Relaxed structures: YZnPO

Biaxial strain was applied to YZnPO in the (10-10) plane. Positive strain is tensile. Indices refer to the conventional cell of the ordered crystal (R-3m). The atoms and the rest of the lattice relaxed, so that the only stress is the imposed one.

YZnPO (R-3m), -1.6% biaxial strain in the (10-10) plane, relaxed in PBEsol (VASP):
{"group": "C2/m", "cell": {"a": 6.74, "b": 3.787, "c": 10.093, "beta": 102.95}, "sites": [["O", "4i", 0.1928, 0.5, 0.0851], ["P", "4i", 0.1114, 0, 0.3349], ["Y", "4i", 0.1195, 0.5, 0.8595], ["Zn", "4i", 0.1928, 0, 0.5877]]}

YZnPO (R-3m), -0.8% biaxial strain in the (10-10) plane, relaxed in PBEsol (VASP):
{"group": "C2/m", "cell": {"a": 6.702, "b": 3.818, "c": 10.167, "beta": 102.74}, "sites": [["O", "4i", 0.1938, 0.5, 0.0847], ["P", "4i", 0.1115, 0, 0.3351], ["Y", "4i", 0.1198, 0.5, 0.86], ["Zn", "4i", 0.1943, 0, 0.5877]]}

YZnPO (R-3m), +0.8% biaxial strain in the (10-10) plane, relaxed in PBEsol (VASP):
{"group": "C2/m", "cell": {"a": 6.63, "b": 3.879, "c": 10.314, "beta": 102.32}, "sites": [["O", "4i", 0.1957, 0.5, 0.0839], ["P", "4i", 0.1121, 0, 0.3355], ["Y", "4i", 0.1205, 0.5, 0.8609], ["Zn", "4i", 0.1973, 0, 0.5877]]}

YZnPO (R-3m), +1.6% biaxial strain in the (10-10) plane, relaxed in PBEsol (VASP):
{"group": "C2/m", "cell": {"a": 6.595, "b": 3.91, "c": 10.387, "beta": 102.11}, "sites": [["O", "4i", 0.1967, 0.5, 0.0834], ["P", "4i", 0.1126, 0, 0.3357], ["Y", "4i", 0.1208, 0.5, 0.8614], ["Zn", "4i", 0.1987, 0, 0.5878]]}

YZnPO (R-3m), +1.6% biaxial strain in the (10-10) plane, other dimensions held, relaxed in PBEsol (VASP):
{"group": "C2/m", "cell": {"a": 6.666, "b": 3.91, "c": 10.396, "beta": 102.34}, "sites": [["O", "4i", 0.1957, 0.5, 0.0833], ["P", "4i", 0.1126, 0, 0.3358], ["Y", "4i", 0.1206, 0.5, 0.8618], ["Zn", "4i", 0.1974, 0, 0.5886]]}
